Magnetic moments of Dy2FeC4 (Ibam)

The starting structure is Materials Project mp-1104250.

Method
VASP relaxed the atoms and the lattice in PBE, with PBE PAW potentials (C, Fe_pv, Dy_3), a 520 eV cutoff, Gaussian smearing of 0.1 eV and 6×6×6 k-points along the computed cell's own vectors. The spins are collinear and spin–orbit coupling is left out, so no moment has an orbital part. An atom's moment is the part within a sphere round it, so the atoms' moments needn't add up to the cell's.

Computing times, on virtual CPUs of a shared Intel Xeon server
Method | k-points | Work | Runs | Total CPU time
PBE (VASP) | 6×6×6 | 1 cell of 14 atoms, relaxed | 5 | 4.5 h
A total includes any relaxation, mostly from another method's geometry, and further runs for band edges, spin states, other properties or references, whose cells and meshes can differ.

The 4f electrons of Dy are frozen in the core, as in Dy³⁺, so no computed moment includes theirs. By Hund's rules the free ion has 10 μB, from spin and orbit together, and a crystal's field can lower that. The PBE formation energy is against the pure elements, each relaxed by the same method, and has no fitted corrections. In a test on known compounds, such values lay typically 0.05 eV per atom from measured enthalpies, and over 0.18 in one case of ten. It doesn't show whether the crystal is stable against other compounds.

Structure
The crystal is orthorhombic (Ibam). Its 14-atom cell in fractional coordinates:
a, b, c = 6.593, 6.593, 6.593 Å; α, β, γ = 111.08°, 86.08°, 135.12°
C 0.6285 0.163 0.7915
C 0.3715 0.837 0.2085
C 0.1285 0.337 0.4655
C 0.8715 0.663 0.5345
C 0.5782 0.3355 0.9136
C 0.4218 0.6645 0.0864
C 0.0782 0.1645 0.2427
C 0.9218 0.8355 0.7573
Fe 0.75 0.75 0
Fe 0.25 0.25 0
Dy 0.8558 0.3429 0.1987
Dy 0.1442 0.6571 0.8013
Dy 0.3558 0.1571 0.5129
Dy 0.6442 0.8429 0.4871

Spin moments in μB, without the 4f electrons of Dy, in the same order of atoms:
PBE: 0.00 0.00 0.00 0.00 0.00 0.00 0.00 0.00 0.00 0.00 0.00 0.00 0.00 0.00

Results
Property | Method and value
Net spin moment of the 14-atom cell, without the 4f electrons of Dy | PBE gives 0.00 μB
Formation energy | PBE gives −0.301 eV/atom
Volume | PBE gives 12.93 Å³ per atom

In PBE the state given has no atom with a moment of 0.1 μB or more, and no gap or one of under 0.1 eV. Its spins started with sizes of 3 μB on Fe. The crystal was first relaxed from a start with parallel spins, and two other patterns of signs were then tried at that geometry. Both ended with much the same moments as the first. An order that wasn't tried may lie lower. The relaxation kept the symmetry of the atoms and their starting spins. Any distortions of under 0.02 Å were then averaged out.